Relaxed structures: La3Ti2N3O4

A uniaxial stress strained La3Ti2N3O4 along [001]. Positive strain is tensile. The atoms and the rest of the lattice relaxed, so that the only stress is the imposed one.

La3Ti2N3O4 (I-4m2), unstable to distortion according to a learned potential, relaxed in PBEsol (VASP):
{"group": "I-4m2", "cell": {"a": 3.904, "c": 20.53}, "sites": [["La", "2b", 0, 0, 0.5], ["La", "4e", 0, 0, 0.318], ["N", "2a", 0, 0, 0], ["N", "4f", 0, 0.5, 0.5996], ["O", "4e", 0, 0, 0.2045], ["O", "4f", 0, 0.5, 0.1053], ["Ti", "4e", 0, 0, 0.0934]]}

La3Ti2N3O4 (I-4m2), -0.5% uniaxial strain along [001], relaxed in PBEsol (VASP):
{"group": "I-4m2", "cell": {"a": 3.91, "c": 20.427}, "sites": [["La", "2a", 0, 0, 0], ["La", "4e", 0, 0, 0.1819], ["N", "2b", 0, 0, 0.5], ["N", "4f", 0, 0.5, 0.0996], ["O", "4e", 0, 0, 0.2956], ["O", "4f", 0, 0.5, 0.6052], ["Ti", "4e", 0, 0, 0.4064]]}

La3Ti2N3O4 (I-4m2), -1% uniaxial strain along [001], relaxed in PBEsol (VASP):
{"group": "I-4m2", "cell": {"a": 3.916, "c": 20.325}, "sites": [["La", "2b", 0, 0, 0.5], ["La", "4e", 0, 0, 0.3183], ["N", "2a", 0, 0, 0], ["N", "4f", 0, 0.5, 0.5996], ["O", "4e", 0, 0, 0.2043], ["O", "4f", 0, 0.5, 0.1051], ["Ti", "4e", 0, 0, 0.0939]]}

La3Ti2N3O4 (I-4m2), -1.5% uniaxial strain along [001], relaxed in PBEsol (VASP):
{"group": "I-4m2", "cell": {"a": 3.923, "c": 20.222}, "sites": [["La", "2a", 0, 0, 0], ["La", "4e", 0, 0, 0.1816], ["N", "2b", 0, 0, 0.5], ["N", "4f", 0, 0.5, 0.0995], ["O", "4e", 0, 0, 0.2957], ["O", "4f", 0, 0.5, 0.6051], ["Ti", "4e", 0, 0, 0.4058]]}

La3Ti2N3O4 (I-4m2), -1.5% uniaxial strain along [001], other dimensions held, relaxed in PBEsol (VASP):
{"group": "I-4m2", "cell": {"a": 3.904, "c": 20.222}, "sites": [["La", "2a", 0, 0, 0], ["La", "4e", 0, 0, 0.1817], ["N", "2b", 0, 0, 0.5], ["N", "4f", 0, 0.5, 0.0996], ["O", "4e", 0, 0, 0.2958], ["O", "4f", 0, 0.5, 0.605], ["Ti", "4e", 0, 0, 0.4059]]}
